Relaxed structures: AgBiSeTe

Biaxial strain was applied to AgBiSeTe in the (11-20) plane. Positive strain is tensile. Indices refer to the conventional cell of the ordered crystal (R3m). The atoms and the rest of the lattice relaxed, so that the only stress is the imposed one.

AgBiSeTe (R3m), -2.4% biaxial strain in the (11-20) plane, relaxed in PBEsol (GPAW):
{"group": "Cm", "cell": {"a": 8.127, "b": 4.929, "c": 6.762, "beta": 113.61}, "sites": [["Ag", "2a", 0.4935, 0.5, 0.9657], ["Bi", "2a", 0.4891, 0, 0.4614], ["Se", "2a", 0.1305, 0, 0.4045], ["Te", "2a", 0.1369, 0.5, 0.9184]]}

AgBiSeTe (R3m), -1.2% biaxial strain in the (11-20) plane, relaxed in PBEsol (GPAW):
{"group": "Cm", "cell": {"a": 8.227, "b": 4.869, "c": 6.845, "beta": 113.61}, "sites": [["Ag", "2a", 0.4914, 0.5, 0.9673], ["Bi", "2a", 0.4892, 0, 0.4646], ["Se", "2a", 0.1318, 0, 0.4016], ["Te", "2a", 0.1375, 0.5, 0.9165]]}

AgBiSeTe (R3m), +1.2% biaxial strain in the (11-20) plane, relaxed in PBEsol (GPAW):
{"group": "Cm", "cell": {"a": 8.426, "b": 4.745, "c": 7.012, "beta": 113.61}, "sites": [["Ag", "2a", 0.0115, 0, 0.0297], ["Bi", "2a", 0.0113, 0.5, 0.5293], ["Se", "2a", 0.3667, 0.5, 0.6037], ["Te", "2a", 0.3605, 0, 0.0872]]}

AgBiSeTe (R3m), +2.4% biaxial strain in the (11-20) plane, relaxed in PBEsol (GPAW):
{"group": "Cm", "cell": {"a": 8.526, "b": 4.681, "c": 7.095, "beta": 113.61}, "sites": [["Ag", "2a", 0.0122, 0, 0.0282], ["Bi", "2a", 0.012, 0.5, 0.5264], ["Se", "2a", 0.3669, 0.5, 0.6064], ["Te", "2a", 0.3588, 0, 0.089]]}

AgBiSeTe (R3m), +2.4% biaxial strain in the (11-20) plane, other dimensions held, relaxed in PBEsol (GPAW):
{"group": "Cm", "cell": {"a": 8.526, "b": 4.807, "c": 7.095, "beta": 113.61}, "sites": [["Ag", "2a", 0.0099, 0, 0.027], ["Bi", "2a", 0.0108, 0.5, 0.5278], ["Se", "2a", 0.3678, 0.5, 0.6051], ["Te", "2a", 0.3614, 0, 0.0901]]}
